Relaxed structures: FeSn2

In FeSn2, one Sn atom in 16 was replaced by Rh or Re. All runs used one cell of 24 atoms, in which the atoms and the lattice relaxed.

Rh substituting for Sn in FeSn2 (I4/mcm), 1 in 16, spin-polarized, not the ground state, relaxed in PBEsol:
{"group": "Imm2", "cell": {"a": 9.183, "b": 10.314, "c": 8.993}, "sites": [["Fe", "8e", 0.2409, 0.3741, 0.2489], ["Fe", "8e", 0.2485, 0.125, 0.2504], ["Rh", "2a", 0, 0, 0.8402], ["Sn", "2a", 0, 0, 0.1481], ["Sn", "2b", 0, 0.5, 0.1567], ["Sn", "2b", 0, 0.5, 0.8312], ["Sn", "4c", 0.1638, 0, 0.5046], ["Sn", "4c", 0.1644, 0.5, 0.4989], ["Sn", "4d", 0, 0.2309, 0.6758], ["Sn", "4d", 0, 0.2475, 0.3424], ["Sn", "8e", 0.1603, 0.2428, 0.9957]]}

Re substituting for Sn in FeSn2 (I4/mcm), 1 in 16, spin-polarized, not the ground state, relaxed in PBEsol:
{"group": "Imm2", "cell": {"a": 9.108, "b": 10.422, "c": 8.979}, "sites": [["Fe", "8e", 0.2481, 0.1242, 0.2515], ["Fe", "8e", 0.2495, 0.3777, 0.2523], ["Re", "2a", 0, 0, 0.819], ["Sn", "2a", 0, 0, 0.1398], ["Sn", "2b", 0, 0.5, 0.1623], ["Sn", "2b", 0, 0.5, 0.8371], ["Sn", "4c", 0.1612, 0, 0.5042], ["Sn", "4c", 0.1656, 0.5, 0.5011], ["Sn", "4d", 0, 0.2416, 0.6716], ["Sn", "4d", 0, 0.2466, 0.3408], ["Sn", "8e", 0.1607, 0.2452, 0.9978]]}
